Trigonal Mg2Hf3Ga from first principles

Mg2Hf3Ga was derived from Mg2Sc3Ga (P-3m1) by replacing Sc by Hf.

How was it computed?
We optimised the atoms and lattice with plane-wave r2SCAN, keeping the symmetry. For comparison we relaxed it with the hybrid HSE06.

Computing times, on virtual CPUs of a shared AMD EPYC server
Method | k-points | One run
r2SCAN | 9×9×6 | 61 s on 1 CPU
r2SCAN+rVV10+SOC | 9×9×6 | 71 s on 2 CPUs
HSE06 | 7×7×5 | 48 s on 4 CPUs
One run is the wall time to compute the 6-atom cell from scratch, at fixed geometry with those k-points, plus any analysis of its bands, orbitals and charges, which differs between methods.

The plasma energy is the unscreened one, from the bands' slopes on the Fermi surface, which was sampled on a fine grid of its own, and not on the k-mesh. It is not the plasmon's energy, which is shifted by transitions between bands. Among metals that have been measured, Drude fits to optical data mostly come within 10% of such values for simple and noble metals. They are up to about 40% lower for transition metals and their compounds, and lower still for strongly correlated ones. The mean over directions is a root mean square. Spin-orbit coupling can matter with Hf: in tests on metals with 5d elements, it lowered the plasma energy by 5% typically and 17% at most. The product ρλ of resistivity and mean free path follows from the Fermi surface alone, which was sampled on a fine grid of its own, and not on the k-mesh. It assumes one mean free path λ for all electrons, and gives neither ρ nor λ by itself. The smaller it is, the less resistivity a thin film's or wire's surfaces add. As a guide to real films it is rough: among metals that have been measured, fits to resistivity against thickness match it for some, and are larger for most, at times tenfold. The mean over directions is a harmonic one. Spin-orbit coupling can matter with Hf: in tests on W and Pt, it raised ρλ by 10 to 25%. HSE06 tends to make a metal's bands too wide and its moments too large, so a GGA is often nearer to measurement.

What does the calculation predict?
Property | Method and value
Formation energy (eV/atom) | r2SCAN gives −0.004, HSE06 gives 0.007
Volume per atom (Å³) | r2SCAN gives 19.79, HSE06 gives 19.93
Drude plasma energy (mean over directions), in eV | r2SCAN gives 3.34
Resistivity times mean free path, ρλ (mean over directions), in 10⁻¹⁶ Ω m² | r2SCAN gives 20.3

It has no band gap in r2SCAN, and the states at the Fermi level are mainly Hf d. It has none in HSE06 either.

What is known of its stability?
At 0 K, PBEsol in a DFT program finds an imaginary vibration in a supercell of 108 atoms, which may only come from too few k-points.

Where are the atoms?
data_Mg2Hf3Ga
_symmetry_space_group_name_H-M 'P-3m1'
_symmetry_Int_Tables_number 164
_cell_length_a 4.815
_cell_length_b 4.815
_cell_length_c 5.915
_cell_angle_alpha 90
_cell_angle_beta 90
_cell_angle_gamma 120
loop_
_atom_site_label
_atom_site_fract_x
_atom_site_fract_y
_atom_site_fract_z
Mg1 0.6667 0.3333 0.1516
Hf1 0 0 0
Hf2 0.3333 0.6667 0.3457
Ga1 0 0 0.5